Relaxed structures: RuNi

In RuNi, every Ni atom was replaced by Mo or Rh. Each began in the structure of RuNi, and the atoms and the lattice relaxed within its symmetry.

RuNi (R-3m), relaxed in RPBE (SIESTA):
{"group": "R-3m", "cell": {"a": 2.636, "c": 12.731}, "sites": [["Ni", "3b", 0, 0, 0.5], ["Ru", "3a", 0, 0, 0]]}

RuMo (R-3m), relaxed in RPBE (SIESTA):
{"group": "R-3m", "cell": {"a": 2.773, "c": 13.58}, "sites": [["Mo", "3b", 0, 0, 0.5], ["Ru", "3a", 0, 0, 0]]}

RuRh (R-3m), relaxed in RPBE (SIESTA):
{"group": "R-3m", "cell": {"a": 2.709, "c": 13.378}, "sites": [["Rh", "3b", 0, 0, 0.5], ["Ru", "3a", 0, 0, 0]]}

RuMo (R-3m), held on the lattice of RuNi, relaxed in PBEsol (our DFT code):
{"group": "R-3m", "cell": {"a": 2.587, "c": 12.452}, "sites": [["Mo", "3b", 0, 0, 0.5], ["Ru", "3a", 0, 0, 0]]}

RuMo (R-3m), held on the lattice of RuNi, relaxed in r2SCAN (our DFT code):
{"group": "R-3m", "cell": {"a": 2.598, "c": 12.484}, "sites": [["Mo", "3b", 0, 0, 0.5], ["Ru", "3a", 0, 0, 0]]}

RuMo (R-3m), held on the lattice of RuNi, relaxed in RPBE (SIESTA):
{"group": "R-3m", "cell": {"a": 2.636, "c": 12.732}, "sites": [["Mo", "3b", 0, 0, 0.5], ["Ru", "3a", 0, 0, 0]]}
